CoPdN3 (R3c)

CoPdN3 was modelled from CoPdO3 (R-3) by rearranging the Co and Pd atoms into a pattern of space group R3, then replacing O by N.

r2SCAN: meta-GGA DFT (VASP), gave the structure
PBEsol: plane-wave DFT (VASP), relaxed for itself
PET-OMAD-S: machine-learned potential, relaxed for itself

Computing times, on virtual CPUs of a shared Intel Xeon server
Method | k-points | One run
r2SCAN (VASP) | 7×7×7 | not given
PBEsol (VASP) | 7×7×7 | not given
TM (VASP) | 7×7×7 | not given
PET-OMAD-S | n/a | under 1 s on 1 CPU
PBEsol+DMFT (w2dynamics) | 8×8×8 | 10 min on 8 CPUs
One run is the wall time to compute the 10-atom cell from scratch, at fixed geometry with those k-points, plus any analysis of its bands, orbitals and charges, which differs between methods. DMFT's k-points and times are for primitive cells, which can have fewer atoms, and one run covers its bands and all the iterations of its loop.

The properties listed below are for a state with no moment on Co. The density of states is a broadened average over interpolated bands, and can be 20% or more from the value at the Fermi level itself.

The crystal is trigonal (R3c). Its primitive cell in fractional coordinates:
a, b, c = 5.326, 5.326, 5.326 Å; α, β, γ = 55.57°, 55.57°, 55.57°
N 0.28 0.5507 0.927
N 0.78 0.427 0.0507
N 0.927 0.28 0.5507
N 0.0507 0.78 0.427
N 0.5507 0.927 0.28
N 0.427 0.0507 0.78
Co 0.1416 0.1416 0.1416
Co 0.6416 0.6416 0.6416
Pd 0.8507 0.8507 0.8507
Pd 0.3507 0.3507 0.3507

At 0 K, PET-OMAD-S finds no imaginary vibration in a supercell of 80 atoms. In r2SCAN it is unstable against its elements.

Formation energy (eV/atom): r2SCAN gives 0.811, PBEsol gives 0.690
Volume per atom (Å³): r2SCAN gives 9.58, PBEsol gives 9.41, PET-OMAD-S gives 9.34
Bulk modulus (GPa): PET-OMAD-S gives 249
Density of states at E_F (states/eV per atom): r2SCAN gives 0.49, PBEsol gives 0.53

It has no band gap in r2SCAN, and the states at the Fermi level are mainly N p and Co d. Dynamical mean-field theory (PBEsol+DMFT in w2dynamics; U = 8.1 eV and J = 0.88 eV on Co d; U = 5.2 eV and J = 0.7 eV on Pd d; a static U of 6 eV on N p) describes the paramagnet at 600 K. Such results depend on U and J, and some true Mott insulators stay metals. The paramagnet is a Fermi liquid. It has a mass enhancement of 1.1 and no large unscreened d moment.